Relaxed structures: ZnO

One point defect at a time was put into strained ZnO: Zn vacancy; Li interstitial. The perfect cell has 32 atoms. Its lattice was held, and the atoms relaxed.

ZnO (R3m), under +1% of biaxial strain in the (111) plane, relaxed in PBE (Quantum ESPRESSO):
{"group": "R3m", "cell": {"a": 3.299, "c": 7.935}, "sites": [["O", "3a", 0, 0, 0.7487], ["Zn", "3a", 0, 0, 0.0013]]}

A neutral Zn vacancy in ZnO (R3m), under +1% of biaxial strain in the (111) plane, 32-atom cell, spin-polarized, relaxed in PBE (Quantum ESPRESSO):
{"group": "R3m", "cell": {"a": 13.194, "c": 7.935}, "sites": [["O", "3a", 0, 0, 0.2758], ["O", "9b", 0.0928, 0.1855, 0.9093], ["O", "9b", 0.1667, 0.3334, 0.5835], ["O", "9b", 0.1672, 0.0836, 0.5846], ["O", "18c", 0.0009, 0.2503, 0.2519], ["Zn", "9b", 0.0824, 0.1649, 0.6681], ["Zn", "9b", 0.1654, 0.0827, 0.3286], ["Zn", "9b", 0.1667, 0.3335, 0.332], ["Zn", "18c", 0.085, 0.4179, 0.666]]}

A neutral Li interstitial in ZnO (R3m), under +1% of biaxial strain in the (111) plane, 32-atom cell, relaxed in PBE (Quantum ESPRESSO):
{"group": "R3m", "cell": {"a": 13.194, "c": 7.935}, "sites": [["Li", "3a", 0, 0, 0.2512], ["O", "3a", 0, 0, 0.0121], ["O", "9b", 0.083, 0.1661, 0.6731], ["O", "9b", 0.1583, 0.0792, 0.3305], ["O", "9b", 0.1685, 0.337, 0.332], ["O", "18c", 0.0023, 0.2534, 0.0006], ["Zn", "3a", 0, 0, 0.7551], ["Zn", "9b", 0.0888, 0.1777, 0.4258], ["Zn", "9b", 0.1691, 0.3383, 0.0797], ["Zn", "9b", 0.1768, 0.0884, 0.0717], ["Zn", "18c", 0.0002, 0.2501, 0.749]]}
